Computed properties of SbIn3Te6 (P21/m)

This crystal was derived from BiIn3S6 (P21/m) by replacing Bi by Sb, then replacing S by Te.

Structure relaxed by r2SCAN in the program VASP. Also run on that structure: the hybrid HSE06 (VASP). Relaxed separately: PBEsol (VASP).

Computing times, on virtual CPUs of a shared Intel Xeon server
Method | k-points | One run
r2SCAN (VASP) | 2×6×2 | not given
r2SCAN (GPAW) | 2×6×2 | 22 min on 8 CPUs
PBEsol (VASP) | 2×6×2 | not given
TASK (VASP) | 2×6×2 | not given
HSEsol (VASP) | 1×3×1 | not given
HSE06 (VASP) | 1×3×1 | not given
One run is the wall time to compute the 20-atom cell from scratch, at fixed geometry with those k-points, plus any analysis of its bands, orbitals and charges, which differs between methods.

Spin-orbit coupling is left out of the properties listed below, though the crystal holds Sb and Te.

{"space_group": "P21/m (No. 11)", "abc_angstrom": [12.042, 4.36, 14.613], "angles": [90, 110.77, 90], "sites": [["Te", "2e", 0.9674, 0.25, 0.2501], ["Te", "2e", 0.1347, 0.75, 0.1106], ["Te", "2e", 0.531, 0.25, 0.2643], ["Te", "2e", 0.338, 0.25, 0.4168], ["Te", "2e", 0.6652, 0.75, 0.0583], ["Te", "2e", 0.1494, 0.25, 0.5663], ["In", "2e", 0.7226, 0.25, 0.1971], ["In", "2e", 0.5043, 0.25, 0.6125], ["In", "2e", 0.1199, 0.25, 0.979], ["Sb", "2e", 0.0706, 0.75, 0.4079]]}

Sb has 5 Te at 2.81 to 3.10 Å.

At 0 K, the machine-learned potential SevenNet-l3i5+D3(BJ) finds no imaginary vibration in a supercell of 80 atoms.

Property | r2SCAN | HSE06 | PBEsol
Band gap (eV) | 0.60 | 0.90 | 0.31
Formation energy (eV/atom) | −0.323 | n/a | −0.189
Volume per atom (Å³) | 35.87 | n/a | 32.40
Harmonic-mean electron mass (m_e) | 0.291 | n/a | 0.187
Harmonic-mean hole mass (m_e) | 0.58 | n/a | 0.55

In r2SCAN the gap is indirect; the valence edge is mainly Te p; the conduction edge is mainly In s and Te p. mBJ in the program VASP has no result, as it failed a test of convergence.